Relaxed structures: Cu2ZnSiSe2Te2

In Cu2ZnSiSe2Te2, one Si atom in 4 was replaced by B, Ge or Sb. All runs used one cell of 32 atoms, in which the atoms and the lattice relaxed.

Cu2ZnSiSe2Te2 (C2), relaxed in HISS+SOC:
{"group": "C2", "cell": {"a": 12.841, "b": 5.748, "c": 5.725, "beta": 115.6}, "sites": [["Cu", "4c", 0.2499, 0.9985, 0.2792], ["Se", "4c", 0.1201, 0.2411, 0.3826], ["Si", "2b", 0, 0.0237, 0.5], ["Te", "4c", 0.1295, 0.7667, 0.8657], ["Zn", "2a", 0, 0.486, 0]]}

B substituting for Si in Cu2ZnSiSe2Te2 (C2), 1 in 4, relaxed in r2SCAN:
32
Lattice="-2.4899 5.6957 5.1088 -2.4899 -5.6957 5.1088 12.7221 0 0.04" pbc="T T T"
Cu 2.53 -0.084 1.496
Se 6.793 -1.563 2.013
Se 0.65 1.367 1.989
B 5.116 -2.701 2.574
Si -1.245 0.14 2.554
Se 3.439 -1.563 3.136
Se 9.582 1.367 3.159
Cu 1.483 -2.819 3.66
Cu 7.703 -0.084 3.653
Cu 1.42 2.81 3.769
Te 5.784 -4.089 4.318
Te -0.439 -1.333 4.457
Te 5.884 1.503 4.472
Te -0.499 4.333 4.46
Zn -2.442 -2.927 5.127
Zn 3.838 -0.073 5.095
Zn 10.184 2.769 5.13
Zn 3.905 5.623 5.163
Te 1.858 -4.192 5.785
Te 8.241 -1.363 5.797
Te 8.181 4.363 5.801
Te 1.958 1.607 5.939
Cu 6.322 -2.886 6.488
Cu 0.059 0.053 6.545
Cu 6.259 2.877 6.597
Se 4.489 -1.456 7.085
Se -1.872 1.397 7.063
Si 2.626 -2.702 7.683
Si -3.735 0.141 7.663
Se 0.764 -1.456 8.281
Se 7.125 1.397 8.303
Cu 5.193 0.053 8.821

B substituting for Si in Cu2ZnSiSe2Te2 (C2), 1 in 4, relaxed in PBEsol:
32
Lattice="-2.4757 5.6642 5.0855 -2.4757 -5.6642 5.0855 12.5781 0 0.0049" pbc="T T T"
Cu 2.497 -0.086 1.478
Se 6.719 -1.554 1.985
Se 0.669 1.364 1.979
B 5.051 -2.684 2.545
Si -1.238 0.141 2.543
Se 3.383 -1.554 3.106
Se 9.433 1.364 3.111
Cu 1.454 -2.809 3.628
Cu 7.605 -0.086 3.613
Cu 1.395 2.79 3.739
Te 5.711 -4.063 4.278
Te -0.429 -1.33 4.443
Te 5.818 1.492 4.443
Te -0.496 4.3 4.446
Zn -2.421 -2.914 5.108
Zn 3.781 -0.072 5.054
Zn 10.047 2.751 5.068
Zn 3.845 5.592 5.122
Te 1.809 -4.173 5.733
Te 8.122 -1.364 5.73
Te 8.055 4.334 5.733
Te 1.916 1.602 5.898
Cu 6.232 -2.874 6.437
Cu 0.042 0.049 6.508
Cu 6.173 2.856 6.548
Se 4.444 -1.436 7.027
Se -1.844 1.399 7.021
Si 2.575 -2.682 7.631
Si -3.714 0.143 7.628
Se 0.707 -1.436 8.234
Se 6.995 1.399 8.24
Cu 5.109 0.049 8.754

Ge substituting for Si in Cu2ZnSiSe2Te2 (C2), 1 in 4, relaxed in r2SCAN:
32
Lattice="-2.5221 5.777 5.1718 -2.5221 -5.777 5.1718 12.805 0 0.0008" pbc="T T T"
Cu 2.485 0.011 1.441
Se 7.099 -1.445 1.966
Se 0.596 1.415 1.969
Ge 5.141 -2.743 2.586
Si -1.261 0.148 2.586
Se 3.184 -1.445 3.206
Se 9.687 1.415 3.204
Cu 7.798 0.011 3.732
Cu 1.38 2.878 3.722
Cu 1.36 -2.897 3.752
Te 5.928 -4.287 4.543
Te -0.535 -1.368 4.498
Te 5.885 1.518 4.495
Te -0.497 4.425 4.498
Zn 10.251 -2.969 5.161
Zn 3.86 -0.085 5.167
Zn -2.491 2.807 5.184
Zn 3.9 5.692 5.178
Te 1.876 -4.259 5.849
Te 8.258 -1.352 5.847
Te 1.833 1.49 5.801
Te 8.296 4.409 5.846
Cu 6.381 -2.899 6.622
Cu -0.036 -0.025 6.61
Cu 6.401 2.88 6.593
Se 4.488 -1.489 7.152
Se -1.909 1.399 7.166
Si 2.619 -2.749 7.758
Si -3.783 0.143 7.758
Se 7.147 1.399 8.35
Se 0.751 -1.489 8.364
Cu 5.275 -0.025 8.906

Ge substituting for Si in Cu2ZnSiSe2Te2 (C2), 1 in 4, relaxed in PBEsol:
32
Lattice="-2.5114 5.7457 5.1518 -2.5114 -5.7457 5.1518 12.6704 0 -0.0384" pbc="T T T"
Cu 2.452 0.004 1.428
Se 7.049 -1.43 1.928
Se 0.609 1.419 1.951
Ge 5.079 -2.717 2.557
Si -1.256 0.156 2.576
Se 3.11 -1.43 3.186
Se 9.55 1.419 3.162
Cu 1.33 -2.893 3.727
Cu 7.707 0.004 3.685
Cu 1.355 2.854 3.697
Te 5.866 -4.271 4.506
Te -0.531 -1.364 4.483
Te 5.822 1.502 4.459
Te -0.491 4.397 4.483
Zn 10.126 -2.949 5.102
Zn 3.803 -0.081 5.128
Zn 3.845 5.665 5.137
Zn -2.478 2.797 5.163
Te 1.825 -4.244 5.806
Te 8.138 -1.349 5.783
Te 1.781 1.474 5.76
Te 8.178 4.381 5.782
Cu 6.317 2.852 6.538
Cu 6.293 -2.892 6.568
Cu -0.06 -0.034 6.581
Se 4.446 -1.474 7.094
Se -1.884 1.401 7.129
Si 2.568 -2.728 7.709
Si -3.767 0.149 7.728
Se 0.69 -1.474 8.323
Se 7.021 1.401 8.288
Cu 5.196 -0.034 8.836

Ge substituting for Si in Cu2ZnSiSe2Te2 (C2), 1 in 4, relaxed in HISS+SOC:
32
Lattice="-2.5089 5.7592 5.1606 -2.5089 -5.7592 5.1606 12.8658 0 0.0631" pbc="T T T"
Cu 2.507 0.012 1.454
Se 7.083 -1.456 2.003
Se 0.574 1.396 1.973
Ge 5.178 -2.756 2.612
Si -1.254 0.135 2.58
Se 3.274 -1.456 3.221
Se 9.783 1.396 3.251
Cu 1.392 -2.886 3.747
Cu 1.405 2.879 3.719
Cu 7.85 0.012 3.77
Te -0.524 -1.349 4.478
Te 5.919 1.531 4.51
Te -0.5 4.423 4.478
Te 5.957 -4.258 4.557
Zn 10.336 -2.962 5.215
Zn 3.91 -0.087 5.187
Zn -2.488 2.797 5.169
Zn 3.938 5.672 5.198
Te 1.891 1.501 5.827
Te 1.929 -4.229 5.875
Te 8.348 -1.337 5.907
Te 8.372 4.41 5.906
Cu -0.006 -0.02 6.618
Cu 6.455 2.873 6.637
Cu 6.442 -2.88 6.665
Se 4.505 -1.492 7.173
Se -1.923 1.386 7.152
Si -3.763 0.134 7.741
Si 2.67 -2.749 7.772
Se 0.834 -1.492 8.371
Se 7.262 1.386 8.393
Cu 5.345 -0.02 8.927

Sb substituting for Si in Cu2ZnSiSe2Te2 (C2), 1 in 4, relaxed in r2SCAN:
32
Lattice="-2.5733 5.7882 5.1887 -2.5733 -5.7882 5.1887 13.0015 0 -0.0295" pbc="T T T"
Cu 2.456 0.058 1.455
Se 7.505 -1.335 1.838
Se 0.542 1.445 1.95
Sb 5.214 -2.566 2.58
Si -1.287 0.14 2.594
Se 9.886 1.445 3.209
Se 2.923 -1.335 3.322
Cu 7.972 0.058 3.704
Cu 1.387 2.882 3.711
Cu 1.24 -2.932 3.832
Te -0.658 -1.393 4.539
Te 5.955 1.462 4.474
Te -0.477 4.447 4.516
Te 6.065 -4.366 4.592
Zn 10.304 -2.979 5.126
Zn 3.992 5.708 5.142
Zn 3.863 -0.08 5.206
Zn -2.449 2.809 5.222
Te 8.332 -1.342 5.832
Te 1.789 1.422 5.756
Te 8.513 4.395 5.809
Te 1.9 -4.326 5.874
Cu 6.615 2.856 6.516
Cu 6.468 -2.906 6.637
Cu -0.09 -0.05 6.639
Se 4.526 -1.525 7.159
Se -1.965 1.378 7.216
Si 2.641 -2.784 7.768
Si -3.86 0.126 7.783
Se 7.246 1.378 8.32
Se 0.755 -1.525 8.377
Cu 5.372 -0.05 8.897

Sb substituting for Si in Cu2ZnSiSe2Te2 (C2), 1 in 4, relaxed in PBEsol:
32
Lattice="-2.5528 5.7586 5.166 -2.5528 -5.7586 5.166 12.8407 0 -0.0577" pbc="T T T"
Cu 2.422 0.052 1.439
Se 7.412 -1.321 1.812
Se 0.557 1.45 1.933
Sb 5.144 -2.564 2.554
Si -1.276 0.145 2.583
Se 9.731 1.45 3.176
Se 2.876 -1.321 3.296
Cu 7.866 0.052 3.669
Cu 1.359 2.863 3.682
Cu 1.226 -2.924 3.8
Te 5.887 1.454 4.445
Te -0.643 -1.389 4.522
Te -0.468 4.42 4.503
Te 5.987 -4.357 4.573
Zn 10.167 -2.963 5.073
Zn 3.912 5.678 5.1
Zn 3.823 -0.081 5.175
Zn -2.432 2.796 5.202
Te 1.748 1.402 5.701
Te 1.848 -4.305 5.83
Te 8.203 -1.339 5.771
Te 8.378 4.369 5.752
Cu 6.509 2.834 6.474
Cu 6.376 -2.896 6.592
Cu -0.105 -0.054 6.606
Se 4.488 -1.508 7.111
Se -1.927 1.381 7.179
Si 2.591 -2.761 7.72
Si -3.829 0.131 7.749
Se 0.694 -1.508 8.33
Se 7.11 1.381 8.261
Cu 5.287 -0.054 8.834
